Relaxed structures from a DFT study of N on S's site in MoS2 (R3m)

They can include metastable forms and reference structures, such as a clean host or a free molecule. Learned potentials proposed many of the starting structures, and made any amorphous part.

A periodic cell (Mo16NS31, charge -1), relaxed in r2SCAN+rVV10:
48
Lattice="6.3508 -3.6667 -6.1949 0 7.3333 -6.1949 6.3508 3.6667 6.1949" pbc="T T T"
S 4.801 0.966 -7.761
S 7.903 0.966 -7.761
S 3.23 3.672 -7.758
S 9.474 3.672 -7.758
S 4.787 6.361 -7.759
S 7.916 6.361 -7.759
N 6.351 3.667 -7.215
Mo 3.186 1.838 -6.21
Mo 9.517 1.838 -6.209
Mo 6.352 1.933 -6.17
Mo 4.856 4.528 -6.172
Mo 7.848 4.528 -6.171
Mo 6.352 7.321 -6.209
S 6.352 -1.836 -4.673
S 4.775 0.921 -4.654
S 7.929 0.92 -4.654
S 3.184 3.673 -4.656
S 9.52 3.673 -4.656
S 1.584 6.419 -4.671
S 4.761 6.404 -4.657
S 7.943 6.403 -4.658
S 11.12 6.418 -4.671
S 6.352 3.663 -4.475
S 3.172 1.831 -1.583
S 6.352 1.814 -1.577
S 9.532 1.831 -1.583
S 4.751 4.59 -1.576
S 7.952 4.589 -1.576
S 6.352 7.332 -1.585
Mo 3.176 -0.01 -0.026
Mo 9.528 -0.01 -0.026
Mo 4.763 2.747 -0.033
Mo 7.941 2.747 -0.033
Mo 1.582 2.757 -0.027
Mo 11.123 2.758 -0.027
Mo 6.352 5.499 -0.03
Mo 4.762 8.252 -0.025
Mo 7.942 8.252 -0.025
S 3.172 1.831 1.518
S 6.352 1.833 1.527
S 9.532 1.832 1.519
S 4.764 4.58 1.527
S 7.94 4.58 1.527
S 6.353 7.331 1.528
S 4.756 2.746 4.611
S 7.948 2.746 4.611
S 6.352 5.508 4.611
Mo 6.352 3.665 6.158

A periodic cell (Mo16NS31, charge +1), relaxed in r2SCAN+rVV10:
48
Lattice="6.3508 -3.6667 -6.1949 0 7.3333 -6.1949 6.3508 3.6667 6.1949" pbc="T T T"
S 4.787 0.947 -7.749
S 7.921 0.951 -7.745
S 3.223 3.666 -7.75
S 9.481 3.671 -7.739
S 4.791 6.394 -7.741
S 7.915 6.392 -7.738
N 6.354 3.669 -7.123
Mo 6.351 1.911 -6.177
Mo 4.837 4.539 -6.176
Mo 7.867 4.542 -6.17
S 6.352 -1.826 -4.663
S 4.762 0.916 -4.663
S 7.939 0.917 -4.659
S 3.18 3.669 -4.665
S 9.524 3.671 -4.658
S 1.593 6.422 -4.67
S 4.763 6.423 -4.654
S 7.94 6.424 -4.651
S 11.115 6.424 -4.666
S 6.347 3.664 -4.476
S 1.601 -0.91 -1.574
S 3.185 1.842 -1.576
S 6.351 1.829 -1.568
S 9.519 1.837 -1.576
S 4.758 4.583 -1.572
S 7.942 4.581 -1.575
S 6.349 7.332 -1.571
Mo 3.185 0.002 -0.017
Mo 6.352 0.005 -0.001
Mo 9.519 0.001 -0.013
Mo 1.591 2.753 -0.018
Mo 4.766 2.752 -0.017
Mo 7.938 2.751 -0.019
Mo 11.114 2.752 -0.021
Mo 3.178 5.499 -0.012
Mo 6.352 5.495 -0.028
Mo 9.526 5.497 -0.021
Mo 4.756 8.248 -0.021
Mo 7.948 8.246 -0.027
S 3.179 1.84 1.536
S 6.353 1.848 1.544
S 9.526 1.842 1.536
S 4.77 4.585 1.538
S 7.938 4.586 1.533
S 6.355 7.333 1.516
S 4.751 2.755 4.624
S 6.354 5.512 4.621
Mo 6.352 3.665 6.17

A periodic cell (Mo16NS31, atomic moments summing to 0.8 μB), relaxed in r2SCAN+rVV10:
48
Lattice="6.3508 -3.6667 -6.1949 0 7.3333 -6.1949 6.3508 3.6667 6.1949" pbc="T T T"
S 4.791 0.956 -7.756
S 7.913 0.956 -7.756
S 3.226 3.666 -7.755
S 9.479 3.666 -7.755
S 4.789 6.376 -7.753
S 7.915 6.376 -7.753
N 6.352 3.667 -7.169
Mo 6.352 1.913 -6.175
Mo 4.84 4.537 -6.175
Mo 7.864 4.537 -6.175
S 6.352 -1.835 -4.673
S 4.766 0.914 -4.66
S 7.937 0.914 -4.66
S 3.18 3.669 -4.66
S 9.524 3.669 -4.66
S 1.587 6.419 -4.675
S 4.762 6.416 -4.658
S 7.942 6.416 -4.659
S 11.117 6.419 -4.674
S 6.352 3.662 -4.487
S 3.178 1.833 -1.585
S 6.352 1.821 -1.578
S 9.526 1.833 -1.584
S 4.756 4.585 -1.579
S 7.948 4.585 -1.579
S 6.352 7.332 -1.581
Mo 3.181 -0.006 -0.026
Mo 6.352 -0.006 -0.013
Mo 9.523 -0.006 -0.026
Mo 4.764 2.748 -0.031
Mo 7.94 2.748 -0.031
Mo 1.586 2.754 -0.028
Mo 11.118 2.754 -0.028
Mo 3.172 5.5 -0.019
Mo 6.352 5.496 -0.033
Mo 9.531 5.5 -0.019
Mo 4.757 8.247 -0.028
Mo 7.947 8.246 -0.028
S 3.175 1.833 1.522
S 6.352 1.839 1.529
S 9.529 1.834 1.522
S 4.767 4.58 1.527
S 7.937 4.58 1.527
S 6.352 7.331 1.518
S 4.753 2.747 4.611
S 7.951 2.747 4.61
S 6.352 5.508 4.61
Mo 6.352 3.663 6.158

A periodic cell (Mo16NS31, charge -1), relaxed in r2SCAN+rVV10:
48
Lattice="6.3508 -3.6667 -6.1949 0 7.3333 -6.1949 6.3508 3.6667 6.1949" pbc="T T T"
Mo 6.353 3.666 -12.364
S 6.353 3.664 -7.914
S 6.353 -1.835 -7.726
S 4.772 0.922 -7.741
S 7.935 0.922 -7.74
S 3.184 3.673 -7.737
S 9.52 3.672 -7.735
S 1.588 6.417 -7.726
S 4.765 6.405 -7.738
S 7.941 6.404 -7.736
S 11.117 6.417 -7.725
Mo 4.771 -0.909 -6.178
Mo 7.935 -0.909 -6.178
Mo 3.182 1.837 -6.186
Mo 9.523 1.837 -6.184
Mo 6.353 1.932 -6.229
Mo 4.856 4.529 -6.223
Mo 7.849 4.529 -6.221
Mo 1.592 4.585 -6.177
Mo 11.113 4.585 -6.176
Mo 3.179 7.326 -6.178
Mo 6.353 7.324 -6.184
Mo 9.527 7.326 -6.177
N 6.352 3.666 -5.184
S 6.353 -1.823 -4.622
S 4.801 0.965 -4.64
S 7.904 0.964 -4.639
S 3.229 3.671 -4.637
S 9.477 3.671 -4.635
S 1.6 6.414 -4.621
S 4.787 6.362 -4.639
S 7.919 6.363 -4.637
S 11.107 6.414 -4.62
S 3.176 1.833 -1.528
S 6.353 1.836 -1.532
S 9.53 1.832 -1.528
S 4.769 4.579 -1.533
S 7.937 4.579 -1.534
S 6.352 7.329 -1.534
Mo 4.764 2.748 0.026
Mo 7.942 2.748 0.025
Mo 6.353 5.498 0.025
S 3.173 1.831 1.576
S 6.353 1.819 1.575
S 9.533 1.832 1.576
S 4.755 4.588 1.573
S 7.951 4.588 1.573
S 6.353 7.333 1.579

A periodic cell (Mo16NS31, charge +1), relaxed in r2SCAN+rVV10:
48
Lattice="6.3508 -3.6667 -6.1949 0 7.3333 -6.1949 6.3508 3.6667 6.1949" pbc="T T T"
Mo 6.35 3.662 -12.358
S 6.35 3.661 -7.915
S 6.351 -1.836 -7.726
S 3.18 3.668 -7.729
S 9.522 3.668 -7.728
S 1.592 6.422 -7.715
S 4.768 6.423 -7.724
S 7.934 6.422 -7.723
S 11.11 6.422 -7.715
Mo 4.761 -0.917 -6.183
Mo 7.941 -0.917 -6.183
Mo 6.351 1.904 -6.232
Mo 4.839 4.537 -6.211
Mo 7.862 4.537 -6.21
Mo 1.596 4.577 -6.174
Mo 11.105 4.577 -6.173
Mo 3.185 7.334 -6.171
Mo 6.35 7.34 -6.174
Mo 9.516 7.334 -6.171
N 6.35 3.669 -5.271
S 4.784 0.951 -4.653
S 7.918 0.95 -4.653
S 6.351 -1.815 -4.623
S 3.218 3.664 -4.647
S 9.484 3.664 -4.646
S 1.601 6.418 -4.619
S 4.785 6.392 -4.638
S 7.917 6.393 -4.637
S 11.101 6.418 -4.618
S 3.183 1.833 -1.533
S 6.351 1.841 -1.534
S 9.519 1.833 -1.532
S 1.594 4.574 -1.545
S 4.771 4.574 -1.538
S 7.93 4.573 -1.538
S 11.109 4.574 -1.545
S 6.351 7.331 -1.52
Mo 4.765 2.75 0.023
Mo 7.936 2.75 0.023
Mo 3.178 5.494 0.008
Mo 6.35 5.494 0.021
Mo 9.523 5.493 0.007
S 3.18 1.844 1.58
S 6.351 1.841 1.582
S 9.522 1.844 1.58
S 4.762 4.587 1.572
S 7.94 4.587 1.572
S 6.351 7.332 1.567

A periodic cell (Mo16NS31, atomic moments summing to 0.8 μB), relaxed in r2SCAN+rVV10:
48
Lattice="6.3508 -3.6667 -6.1949 0 7.3333 -6.1949 6.3508 3.6667 6.1949" pbc="T T T"
Mo 6.353 3.664 -12.361
S 6.353 3.663 -7.908
S 6.353 -1.835 -7.725
S 4.764 0.913 -7.739
S 3.181 3.668 -7.735
S 9.524 3.668 -7.734
S 1.591 6.418 -7.721
S 4.766 6.416 -7.733
S 7.939 6.415 -7.732
S 11.115 6.418 -7.721
Mo 4.766 -0.913 -6.179
Mo 7.94 -0.913 -6.179
Mo 3.178 1.832 -6.186
Mo 9.528 1.832 -6.185
Mo 6.353 1.912 -6.227
Mo 4.842 4.536 -6.218
Mo 7.863 4.536 -6.217
Mo 1.597 4.58 -6.175
Mo 11.109 4.58 -6.174
Mo 3.183 7.329 -6.175
Mo 6.353 7.33 -6.181
Mo 9.523 7.329 -6.174
N 6.352 3.666 -5.226
S 6.353 -1.821 -4.621
S 4.791 0.957 -4.645
S 7.915 0.956 -4.644
S 3.224 3.667 -4.641
S 9.482 3.667 -4.64
S 1.601 6.414 -4.619
S 4.787 6.378 -4.639
S 7.918 6.378 -4.638
S 11.105 6.415 -4.619
S 3.18 1.832 -1.53
S 6.353 1.839 -1.533
S 9.526 1.832 -1.529
S 1.592 4.58 -1.544
S 4.772 4.576 -1.535
S 7.933 4.576 -1.535
S 6.353 7.33 -1.526
Mo 4.766 2.749 0.025
Mo 7.94 2.749 0.025
Mo 6.353 5.496 0.024
S 3.178 1.835 1.578
S 6.353 1.829 1.578
S 9.528 1.836 1.578
S 4.76 4.586 1.574
S 7.946 4.586 1.574
S 6.353 7.334 1.573

A periodic cell (Mo32NS63, atomic moments summing to 0.9 μB), relaxed in r2SCAN+rVV10:
96
Lattice="-12.7017 0 0 -6.3508 -11 0 -6.3508 -3.6667 12.3898" pbc="T T T"
Mo -15.88 -10.999 0.01
Mo -12.702 -11 0.015
Mo -9.523 -10.999 0.01
Mo -6.351 -10.999 0.002
Mo -7.937 -8.25 0.01
Mo -14.29 -8.248 0.012
Mo -11.114 -8.249 0.011
Mo -4.766 -8.25 0.01
Mo -15.878 -5.497 0.016
Mo -12.702 -5.497 0.011
Mo -9.525 -5.498 0.015
Mo -6.351 -5.499 0.012
Mo -14.289 -2.746 0.01
Mo -11.115 -2.746 0.01
Mo -7.94 -2.748 0.012
Mo -4.762 -2.748 0.012
S -15.879 -9.167 1.564
S -12.701 -9.166 1.567
S -9.524 -9.167 1.564
S -6.35 -9.173 1.565
S -14.289 -6.415 1.567
S -11.113 -6.415 1.567
S -7.937 -6.419 1.566
S -4.764 -6.419 1.567
S -12.701 -3.663 1.564
S -9.529 -3.663 1.566
S -6.351 -3.666 1.565
S -3.172 -3.663 1.567
S -11.12 -0.912 1.566
S -7.942 -0.915 1.567
S -4.759 -0.915 1.567
S -1.581 -0.912 1.566
S -12.701 -11.003 4.643
S -14.296 -8.254 4.642
S -11.105 -8.253 4.642
S -15.879 -5.499 4.644
S -12.7 -5.493 4.642
S -9.523 -5.499 4.643
S -6.351 -5.506 4.645
S -7.943 -2.748 4.644
S -4.758 -2.748 4.645
S -15.928 -10.997 4.661
S -9.474 -10.997 4.66
S -17.487 -8.295 4.661
S -7.916 -8.295 4.661
S -14.259 -2.708 4.661
S -11.143 -2.708 4.662
N -19.053 -10.998 5.23
Mo -22.224 -12.832 6.201
Mo -15.882 -12.832 6.201
Mo -19.053 -12.74 6.243
Mo -20.557 -10.131 6.241
Mo -17.55 -10.132 6.24
Mo -14.295 -10.084 6.194
Mo -11.11 -10.083 6.195
Mo -19.053 -7.338 6.202
Mo -15.88 -7.337 6.195
Mo -12.703 -7.335 6.192
Mo -9.524 -7.337 6.197
Mo -14.287 -4.58 6.195
Mo -11.116 -4.58 6.195
Mo -7.938 -4.583 6.194
Mo -4.766 -4.583 6.194
Mo -6.352 -1.836 6.193
S -12.701 -11.003 7.743
S -14.29 -8.252 7.744
S -11.113 -8.251 7.744
S -15.879 -5.499 7.744
S -12.701 -5.5 7.744
S -9.525 -5.5 7.745
S -15.882 -10.998 7.751
S -9.52 -10.997 7.752
S -17.464 -8.257 7.753
S -7.939 -8.256 7.754
S -6.351 -5.499 7.751
S -7.938 -2.751 7.751
S -4.764 -2.751 7.75
S -14.284 -2.749 7.752
S -11.118 -2.75 7.753
S -19.053 -11.002 7.929
S -22.227 -12.831 10.845
S -15.878 -12.831 10.845
S -12.701 -12.83 10.841
S -14.289 -10.081 10.848
S -11.113 -10.081 10.848
S -19.052 -7.333 10.845
S -15.876 -7.333 10.847
S -12.701 -7.332 10.849
S -9.526 -7.333 10.848
S -17.462 -4.583 10.84
S -14.288 -4.582 10.848
S -11.115 -4.582 10.848
S -7.94 -4.583 10.841
S -19.052 -12.835 10.851
S -20.644 -10.079 10.851
S -17.461 -10.08 10.851

A periodic cell (Mo32NS63, charge -1), relaxed in r2SCAN+rVV10:
96
Lattice="-12.7017 0 0 -6.3508 -11 0 -6.3508 -3.6667 12.3898" pbc="T T T"
Mo -15.878 -11 0.01
Mo -12.702 -11.001 0.014
Mo -9.526 -11 0.01
Mo -6.351 -10.999 0.003
Mo -17.466 -8.249 0.01
Mo -14.29 -8.25 0.01
Mo -11.114 -8.25 0.01
Mo -7.938 -8.25 0.01
Mo -15.879 -5.498 0.014
Mo -12.702 -5.499 0.01
Mo -9.524 -5.498 0.014
Mo -6.351 -5.499 0.012
Mo -14.29 -2.748 0.01
Mo -11.114 -2.748 0.01
Mo -7.939 -2.749 0.012
Mo -4.763 -2.749 0.012
S -15.879 -9.167 1.564
S -12.702 -9.166 1.566
S -9.525 -9.167 1.564
S -6.351 -9.172 1.565
S -14.29 -6.416 1.566
S -11.114 -6.416 1.566
S -7.937 -6.419 1.568
S -4.765 -6.419 1.568
S -12.702 -3.664 1.563
S -9.528 -3.663 1.567
S -6.351 -3.666 1.568
S -3.174 -3.663 1.568
S -11.12 -0.913 1.565
S -7.942 -0.916 1.568
S -4.76 -0.916 1.568
S -1.582 -0.913 1.565
S -12.702 -10.997 4.641
S -14.297 -8.254 4.641
S -11.107 -8.254 4.64
S -15.875 -5.501 4.641
S -12.702 -5.491 4.64
S -9.528 -5.501 4.64
S -6.351 -5.511 4.646
S -7.948 -2.744 4.646
S -4.754 -2.744 4.646
S -15.938 -10.994 4.654
S -9.466 -10.994 4.654
S -17.491 -8.305 4.654
S -7.913 -8.306 4.654
S -14.254 -2.7 4.654
S -11.15 -2.7 4.654
N -19.053 -10.999 5.197
Mo -22.219 -12.828 6.203
Mo -15.887 -12.828 6.203
Mo -12.702 -12.831 6.194
Mo -19.053 -12.731 6.243
Mo -20.55 -10.135 6.242
Mo -17.556 -10.136 6.242
Mo -14.3 -10.082 6.194
Mo -11.104 -10.082 6.194
Mo -19.053 -7.344 6.203
Mo -15.882 -7.343 6.194
Mo -12.701 -7.333 6.188
Mo -9.522 -7.342 6.194
Mo -17.463 -4.584 6.194
Mo -14.284 -4.574 6.194
Mo -11.12 -4.575 6.194
Mo -7.94 -4.584 6.193
S -12.702 -10.995 7.744
S -14.289 -8.249 7.742
S -11.115 -8.25 7.743
S -15.873 -5.502 7.744
S -12.702 -5.5 7.742
S -9.53 -5.502 7.744
S -6.351 -5.502 7.749
S -7.941 -2.748 7.749
S -4.761 -2.749 7.749
S -15.887 -10.994 7.758
S -9.517 -10.994 7.758
S -17.465 -8.262 7.758
S -7.939 -8.261 7.758
S -14.28 -2.745 7.758
S -11.124 -2.745 7.758
S -19.053 -11 7.932
S -22.228 -12.832 10.845
S -19.053 -12.837 10.85
S -15.877 -12.833 10.845
S -12.702 -12.83 10.842
S -20.645 -10.08 10.85
S -17.461 -10.08 10.85
S -14.289 -10.081 10.847
S -11.114 -10.081 10.847
S -19.053 -7.333 10.845
S -15.876 -7.333 10.847
S -12.702 -7.333 10.846
S -9.528 -7.333 10.847
S -17.463 -4.584 10.842
S -14.288 -4.584 10.847
S -11.115 -4.584 10.847
S -7.941 -4.584 10.842

A periodic cell (Mo16NS31, charge +1), relaxed in HSE06:
48
Lattice="6.3508 -3.6667 -6.1949 0 7.3333 -6.1949 6.3508 3.6667 6.1949" pbc="T T T"
S 4.787 0.948 -7.73
S 7.92 0.952 -7.726
S 3.223 3.667 -7.73
S 9.481 3.672 -7.72
S 4.79 6.395 -7.722
S 7.914 6.393 -7.719
N 6.353 3.669 -7.104
Mo 6.352 1.911 -6.177
Mo 4.837 4.539 -6.176
Mo 7.867 4.542 -6.17
S 6.352 -1.826 -4.682
S 4.762 0.916 -4.682
S 7.939 0.917 -4.678
S 3.18 3.669 -4.684
S 9.524 3.671 -4.677
S 1.593 6.422 -4.69
S 4.763 6.423 -4.674
S 7.94 6.424 -4.67
S 11.115 6.424 -4.685
S 6.347 3.664 -4.495
S 1.6 -0.909 -1.555
S 11.101 -0.911 -1.552
S 0.002 1.847 -1.555
S 3.184 1.843 -1.557
S 9.519 1.838 -1.557
S 4.758 4.584 -1.553
S 7.941 4.582 -1.556
S 6.349 7.333 -1.552
S 6.351 1.83 -1.549
Mo 3.185 0.001 -0.017
Mo 6.352 0.004 -0.001
Mo 9.519 0 -0.013
Mo 7.938 2.75 -0.019
Mo 1.591 2.752 -0.018
Mo 4.766 2.751 -0.017
Mo 11.114 2.751 -0.021
Mo 3.179 5.498 -0.012
Mo 6.352 5.495 -0.028
Mo 9.527 5.496 -0.021
Mo 4.757 8.247 -0.021
Mo 7.949 8.245 -0.027
S 3.179 1.84 1.517
S 6.353 1.848 1.525
S 9.526 1.842 1.517
S 4.77 4.585 1.519
S 7.938 4.586 1.514
S 6.355 7.333 1.497
Mo 6.353 3.664 6.17

A periodic cell (Mo16NS31, net moment 1 μB), relaxed in HSE06:
48
Lattice="6.3508 -3.6667 -6.1949 0 7.3333 -6.1949 6.3508 3.6667 6.1949" pbc="T T T"
S 4.791 0.957 -7.737
S 7.912 0.957 -7.737
S 3.225 3.667 -7.736
S 9.478 3.667 -7.736
S 4.788 6.377 -7.734
S 7.915 6.377 -7.733
N 6.351 3.668 -7.149
Mo 6.352 1.912 -6.175
Mo 4.84 4.536 -6.175
Mo 7.864 4.536 -6.175
S 6.352 -1.835 -4.692
S 4.767 0.914 -4.679
S 7.937 0.914 -4.679
S 3.18 3.669 -4.679
S 9.524 3.669 -4.679
S 1.587 6.419 -4.694
S 4.762 6.416 -4.678
S 7.942 6.416 -4.678
S 11.117 6.419 -4.693
S 6.352 3.662 -4.506
S 1.599 -0.919 -1.565
S 3.177 1.834 -1.565
S 6.351 1.821 -1.559
S 9.526 1.834 -1.565
S 4.755 4.586 -1.56
S 7.948 4.586 -1.56
S 6.352 7.333 -1.562
Mo 3.181 -0.007 -0.026
Mo 6.352 -0.006 -0.013
Mo 9.523 -0.007 -0.026
Mo 4.764 2.747 -0.031
Mo 7.94 2.748 -0.031
Mo 1.586 2.753 -0.028
Mo 11.119 2.753 -0.028
Mo 3.173 5.5 -0.019
Mo 6.352 5.495 -0.033
Mo 9.532 5.499 -0.019
Mo 4.757 8.246 -0.028
Mo 7.948 8.246 -0.028
S 3.175 1.833 1.503
S 6.352 1.839 1.51
S 9.529 1.834 1.503
S 4.767 4.58 1.508
S 7.937 4.58 1.508
S 6.352 7.331 1.499
S 4.753 2.748 4.63
S 6.352 5.509 4.629
Mo 6.352 3.662 6.158

A periodic cell (Mo16NS31, charge -1), relaxed in HSE06:
48
Lattice="6.3508 -3.6667 -6.1949 0 7.3333 -6.1949 6.3508 3.6667 6.1949" pbc="T T T"
S 4.8 0.966 -7.742
S 7.903 0.966 -7.741
S 3.23 3.672 -7.739
S 9.474 3.672 -7.739
S 4.787 6.362 -7.739
S 7.916 6.362 -7.74
N 6.351 3.668 -7.196
Mo 3.187 1.837 -6.21
Mo 6.353 1.932 -6.17
Mo 4.857 4.528 -6.172
Mo 7.848 4.528 -6.171
Mo 6.352 7.32 -6.209
S 6.352 -1.836 -4.692
S 4.775 0.921 -4.674
S 7.929 0.92 -4.673
S 3.185 3.673 -4.675
S 9.52 3.673 -4.676
S 1.584 6.419 -4.69
S 4.761 6.404 -4.676
S 7.943 6.403 -4.677
S 11.12 6.418 -4.69
S 6.352 3.663 -4.494
S 3.171 1.831 -1.564
S 6.351 1.815 -1.558
S 9.532 1.832 -1.563
S 4.75 4.591 -1.557
S 7.952 4.59 -1.557
S 6.352 7.333 -1.566
Mo 3.177 -0.01 -0.026
Mo 9.528 -0.01 -0.026
Mo 4.763 2.747 -0.033
Mo 7.942 2.746 -0.033
Mo 1.582 2.757 -0.027
Mo 11.123 2.757 -0.027
Mo 3.167 5.504 -0.015
Mo 6.352 5.498 -0.03
Mo 4.763 8.251 -0.025
Mo 7.943 8.251 -0.025
S 3.172 1.831 1.499
S 6.352 1.833 1.508
S 9.532 1.832 1.5
S 4.764 4.58 1.508
S 7.94 4.58 1.508
S 6.353 7.331 1.509
S 4.755 2.747 4.63
S 7.947 2.747 4.63
S 6.352 5.509 4.63
Mo 6.353 3.665 6.158

A periodic cell (Mo16NS31, charge +1), relaxed in DD-RSH-CAM:
48
Lattice="6.3508 -3.6667 -6.1949 0 7.3333 -6.1949 6.3508 3.6667 6.1949" pbc="T T T"
S 4.784 0.95 -7.73
S 7.921 0.95 -7.728
S 3.222 3.666 -7.73
S 9.481 3.666 -7.726
S 4.791 6.397 -7.721
S 7.914 6.395 -7.719
N 6.352 3.67 -7.099
Mo 6.352 1.915 -6.178
Mo 4.842 4.537 -6.177
Mo 7.863 4.536 -6.174
S 6.352 -1.828 -4.681
S 4.764 0.916 -4.682
S 7.939 0.916 -4.681
S 3.182 3.67 -4.683
S 9.523 3.67 -4.679
S 1.592 6.423 -4.687
S 4.764 6.423 -4.675
S 7.939 6.423 -4.674
S 11.114 6.424 -4.685
S 6.349 3.663 -4.491
S 1.601 -0.911 -1.555
S 11.102 -0.912 -1.553
S 0.001 1.846 -1.555
S 3.185 1.842 -1.558
S 9.518 1.841 -1.557
S 4.76 4.585 -1.553
S 7.942 4.584 -1.554
S 6.351 1.833 -1.549
S 6.35 7.334 -1.55
Mo 3.185 0.003 -0.016
Mo 6.353 0.008 -0.004
Mo 9.52 0.003 -0.014
Mo 1.591 2.75 -0.019
Mo 4.766 2.752 -0.018
Mo 7.938 2.752 -0.018
Mo 11.114 2.75 -0.019
Mo 3.178 5.497 -0.015
Mo 6.352 5.495 -0.027
Mo 9.526 5.497 -0.018
Mo 4.754 8.244 -0.022
Mo 7.95 8.245 -0.025
S 3.179 1.84 1.518
S 6.352 1.849 1.526
S 9.525 1.841 1.518
S 4.769 4.585 1.517
S 7.936 4.586 1.516
S 6.354 7.334 1.497
Mo 6.352 3.663 6.17

A periodic cell (Mo16NS31, net moment 1 μB), relaxed in DD-RSH-CAM:
48
Lattice="6.3508 -3.6667 -6.1949 0 7.3333 -6.1949 6.3508 3.6667 6.1949" pbc="T T T"
S 4.791 0.957 -7.737
S 7.912 0.957 -7.737
S 3.225 3.667 -7.736
S 9.478 3.667 -7.736
S 4.788 6.377 -7.733
S 7.915 6.377 -7.733
N 6.351 3.668 -7.149
Mo 6.352 1.912 -6.175
Mo 4.84 4.536 -6.175
Mo 7.865 4.536 -6.175
S 6.352 -1.835 -4.692
S 4.767 0.914 -4.679
S 7.937 0.914 -4.679
S 3.18 3.669 -4.679
S 9.524 3.669 -4.68
S 1.587 6.419 -4.694
S 4.762 6.416 -4.678
S 7.942 6.416 -4.678
S 11.117 6.419 -4.694
S 6.352 3.662 -4.506
S 1.599 -0.919 -1.565
S 3.177 1.834 -1.565
S 6.351 1.821 -1.559
S 9.526 1.834 -1.565
S 4.755 4.586 -1.56
S 7.948 4.586 -1.56
S 6.352 7.333 -1.562
Mo 3.181 -0.007 -0.026
Mo 6.352 -0.006 -0.013
Mo 9.523 -0.007 -0.026
Mo 4.764 2.747 -0.031
Mo 7.94 2.748 -0.031
Mo 1.586 2.753 -0.028
Mo 11.119 2.753 -0.028
Mo 3.173 5.5 -0.019
Mo 6.352 5.495 -0.033
Mo 9.532 5.499 -0.019
Mo 4.757 8.246 -0.028
Mo 7.948 8.246 -0.028
S 3.175 1.833 1.503
S 6.352 1.839 1.51
S 9.529 1.834 1.502
S 4.767 4.58 1.508
S 7.937 4.58 1.508
S 6.352 7.331 1.498
S 4.753 2.748 4.63
S 6.352 5.509 4.629
Mo 6.352 3.662 6.158

A periodic cell (Mo16NS31, charge -1), relaxed in DD-RSH-CAM:
48
Lattice="6.3508 -3.6667 -6.1949 0 7.3333 -6.1949 6.3508 3.6667 6.1949" pbc="T T T"
S 4.801 0.966 -7.741
S 7.903 0.967 -7.741
S 3.23 3.672 -7.739
S 9.474 3.672 -7.739
S 4.787 6.362 -7.739
S 7.916 6.362 -7.739
N 6.351 3.668 -7.196
Mo 3.187 1.837 -6.21
Mo 6.353 1.932 -6.17
Mo 4.857 4.528 -6.172
Mo 7.848 4.528 -6.171
Mo 6.352 7.32 -6.209
S 6.352 -1.836 -4.692
S 4.775 0.921 -4.674
S 7.929 0.92 -4.673
S 3.185 3.673 -4.676
S 9.52 3.673 -4.676
S 1.584 6.419 -4.691
S 4.761 6.404 -4.677
S 7.943 6.403 -4.677
S 11.12 6.418 -4.691
S 6.352 3.663 -4.494
S 3.171 1.831 -1.564
S 6.351 1.815 -1.558
S 9.532 1.832 -1.563
S 4.75 4.591 -1.557
S 7.952 4.59 -1.557
S 6.352 7.333 -1.566
Mo 3.177 -0.01 -0.026
Mo 9.528 -0.01 -0.026
Mo 4.763 2.747 -0.033
Mo 7.942 2.746 -0.033
Mo 1.582 2.757 -0.027
Mo 11.123 2.757 -0.027
Mo 3.167 5.504 -0.015
Mo 6.352 5.498 -0.03
Mo 4.763 8.251 -0.025
Mo 7.943 8.251 -0.025
S 3.172 1.831 1.499
S 6.352 1.833 1.508
S 9.532 1.832 1.499
S 4.764 4.581 1.508
S 7.94 4.58 1.508
S 6.353 7.331 1.508
S 4.755 2.747 4.631
S 7.947 2.747 4.63
S 6.352 5.509 4.63
Mo 6.353 3.665 6.158
